Relaxed structures: Ta2NbC3

One point defect at a time was put into Ta2NbC3: C vacancy (next to 3 Nb and 3 Ta); Ta vacancy; Nb-on-Ta antisite. The perfect cell has 24 atoms. Its lattice was held, and the atoms relaxed.

A neutral Ta vacancy in Ta2NbC3 (P-3m1), 24-atom cell, relaxed in PBEsol (VASP):
{"group": "P3m1", "cell": {"a": 6.285, "c": 7.704}, "sites": [["C", "1a", 0, 0, 0.1681], ["C", "1b", "1/3", "2/3", 0.8304], ["C", "1c", "2/3", "1/3", 0.5011], ["C", "3d", 0.1699, 0.3397, 0.497], ["C", "3d", 0.3386, 0.1693, 0.8339], ["C", "3d", 0.5004, 0.0008, 0.1682], ["Nb", "1c", "2/3", "1/3", 0.0144], ["Nb", "3d", 0.1633, 0.3266, 0.9916], ["Ta", "1b", "1/3", "2/3", 0.3189], ["Ta", "3d", 0.3266, 0.1633, 0.3412], ["Ta", "3d", 0.5001, 0.0003, 0.6678]]}
